Relaxed structures: Ba3CaS4

The Ca and Ba atoms of Ba3CaS4 were arranged in different patterns on the sites that they share. All patterns used one cell of 16 atoms with 8 of these sites, and the atoms and the lattice relaxed.

Ba3CaS4 (I4/mmm), relaxed in HSE06 (VASP):
{"group": "I4/mmm", "cell": {"a": 6.273, "c": 12.462}, "sites": [["Ba", "2a", 0, 0, 0], ["Ba", "4d", 0, 0.5, 0.25], ["Ca", "2b", 0, 0, 0.5], ["S", "4c", 0, 0.5, 0], ["S", "4e", 0, 0, 0.2675]]}

Ba3CaS4 (I4/mmm), relaxed in PBEsol (VASP):
{"group": "I4/mmm", "cell": {"a": 6.202, "c": 12.323}, "sites": [["Ba", "2a", 0, 0, 0], ["Ba", "4d", 0, 0.5, 0.25], ["Ca", "2b", 0, 0, 0.5], ["S", "4c", 0, 0.5, 0], ["S", "4e", 0, 0, 0.2675]]}

Ba3CaS4 (I4/mmm), relaxed in r2SCAN (VASP):
{"group": "I4/mmm", "cell": {"a": 6.286, "c": 12.492}, "sites": [["Ba", "2a", 0, 0, 0], ["Ba", "4d", 0, 0.5, 0.25], ["Ca", "2b", 0, 0, 0.5], ["S", "4c", 0, 0.5, 0], ["S", "4e", 0, 0, 0.268]]}

Ba3CaS4 (Pm-3m), relaxed in HSE06 (VASP):
{"group": "Pm-3m", "cell": {"a": 6.27}, "sites": [["Ba", "3c", 0, 0.5, 0.5], ["Ca", "1a", 0, 0, 0], ["S", "1b", 0.5, 0.5, 0.5], ["S", "3d", 0, 0, 0.5]]}

Ba3CaS4 (Pm-3m), relaxed in r2SCAN (VASP):
{"group": "Pm-3m", "cell": {"a": 6.285}, "sites": [["Ba", "3c", 0, 0.5, 0.5], ["Ca", "1a", 0, 0, 0], ["S", "1b", 0.5, 0.5, 0.5], ["S", "3d", 0, 0, 0.5]]}

Ba3CaS4 (Pmma), relaxed in PBEsol (VASP):
{"group": "Pmma", "cell": {"a": 6.209, "b": 6.204, "c": 12.338}, "sites": [["Ba", "2e", 0.25, 0, 0.1312], ["Ba", "2f", 0.25, 0.5, 0.3781], ["Ba", "2f", 0.25, 0.5, 0.8709], ["Ca", "2e", 0.25, 0, 0.6193], ["S", "2e", 0.25, 0, 0.3888], ["S", "2e", 0.25, 0, 0.8561], ["S", "2f", 0.25, 0.5, 0.1233], ["S", "2f", 0.25, 0.5, 0.6245]]}

Ba3CaS4 (Pmma), relaxed in r2SCAN (VASP):
{"group": "Pmma", "cell": {"a": 6.293, "b": 6.288, "c": 12.504}, "sites": [["Ba", "2e", 0.25, 0, 0.1314], ["Ba", "2f", 0.25, 0.5, 0.3782], ["Ba", "2f", 0.25, 0.5, 0.8707], ["Ca", "2e", 0.25, 0, 0.619], ["S", "2e", 0.25, 0, 0.3893], ["S", "2e", 0.25, 0, 0.8557], ["S", "2f", 0.25, 0.5, 0.1233], ["S", "2f", 0.25, 0.5, 0.6245]]}
